NaGaSTe (R3m)

NaGaSTe was derived from LiGaSTe (R3m; itself made from Zn2SSe by substitution) by replacing Li by Na.

PBEsol: plane-wave DFT (VASP), gave the structure
PET-MAD-S 1.6+D3(BJ): machine-learned potential, relaxed for itself
PBE: plane-wave DFT (GPAW), at the PBEsol geometry

Computing times, on virtual CPUs of a shared server
Method | k-points | One run
PBEsol (VASP) | 8×8×8 | not given
PBE (GPAW) | 8×8×8 | 4.5 min on 2 CPUs
PET-MAD-S 1.6+D3(BJ) | n/a | under 1 s on 1 CPU
One run is the wall time to compute the 4-atom cell from scratch, at fixed geometry with those k-points, plus any analysis of its bands, orbitals and charges, which differs between methods.

Spin-orbit coupling is left out of the properties listed below, though the crystal holds Te. The formation energy's elemental references include the S8 molecule.

The crystal is trigonal (R3m). Its primitive cell in fractional coordinates:
a, b, c = 4.258, 4.258, 7.914 Å; α, β, γ = 90°, 105.6°, 120°
Na 0.0261 0.513 0.5391
S 0.7737 0.8868 0.6605
Ga 0.9639 0.9819 0.9458
Te 0.7364 0.3682 0.1045

Na has 3 S at 2.62 and 1 Te at 3.27 Å; Ga has 1 S at 2.15 and 3 Te at 2.73 Å.

Property | Method and value
Band gap (eV) | PBEsol gives 0.85, PBE gives 0.95
Formation energy (eV/atom) | PBEsol gives −0.652, PET-MAD-S 1.6+D3(BJ) gives −0.871
Volume per atom (Å³) | PBEsol gives 29.52, PET-MAD-S 1.6+D3(BJ) gives 28.91
Bulk modulus (GPa) | PET-MAD-S 1.6+D3(BJ) gives 29
Harmonic-mean electron mass (m_e) | PBEsol gives 0.120

In PBEsol the gap is direct; the valence edge is mainly S p and Te p; the conduction edge is mainly Ga s and Te s.

At 0 K, PET-MAD-S 1.6+D3(BJ) finds no imaginary vibration in a supercell of 16 atoms.